Orthorhombic Li2TaO3 from first principles

Li2TaO3 was built from Li2TaO3 (C2/m) by rearranging the Li and Ta atoms into a pattern of space group Immm.

We optimised the atoms and lattice with plane-wave r2SCAN in VASP, keeping the symmetry. We then ran RPA@r2SCAN (VASP) on the result. For comparison we relaxed it with the machine-learned potential MACE-MPA-0.

Computing times, on virtual CPUs of a shared AMD EPYC server
Method | k-points | One run
r2SCAN (VASP) | 14×14×14 | 3 min on 6 CPUs
OFR2 (VASP) | 14×14×14 | 2.7 min on 2 CPUs
LAK (VASP) | 14×14×14 | 6 min on 2 CPUs
RPA@r2SCAN (VASP) | n/a | 62 min on 16 CPUs
MACE-MPA-0 | n/a | under 1 s on 1 CPU
One run is the wall time to compute the 6-atom cell from scratch, at fixed geometry with those k-points, plus any analysis of its bands, orbitals and charges, which differs between methods. The RPA's time for a cell covers about twenty starts of its program, on the primitive cell and several k-meshes, which count as one run.

The RPA's numerical error is about 5 meV per atom in a crystal with a clear gap and 15 in one without, or at times three times that, so it doesn't resolve smaller differences. The density of states is a broadened average over interpolated bands, and can be 20% or more from the value at the Fermi level itself.

data_Li2TaO3
_symmetry_space_group_name_H-M 'Immm'
_symmetry_Int_Tables_number 71
_cell_length_a 2.865
_cell_length_b 4.004
_cell_length_c 9.536
_cell_angle_alpha 90
_cell_angle_beta 90
_cell_angle_gamma 90
loop_
_atom_site_label
_atom_site_fract_x
_atom_site_fract_y
_atom_site_fract_z
Ta1 0 0 0
Li1 0 0 0.3097
O1 0 0.5 0
O2 0.5 0 0.1611

Method | Formation energy (eV/atom) | Volume per atom (Å³) | Bulk modulus (GPa) | Density of states at E_F (states/eV per atom)
r2SCAN | −2.619 | 9.12 | n/a | 0.18
RPA@r2SCAN | −2.551 | n/a | n/a | n/a
MACE-MPA-0 | −2.495 | 9.43 | 155 | n/a

It has no band gap in r2SCAN, and the states at the Fermi level are mainly Ta d.

At 0 K, MACE-MPA-0 finds it unstable, with imaginary vibration in a supercell of 48 atoms (down to 31i cm⁻¹).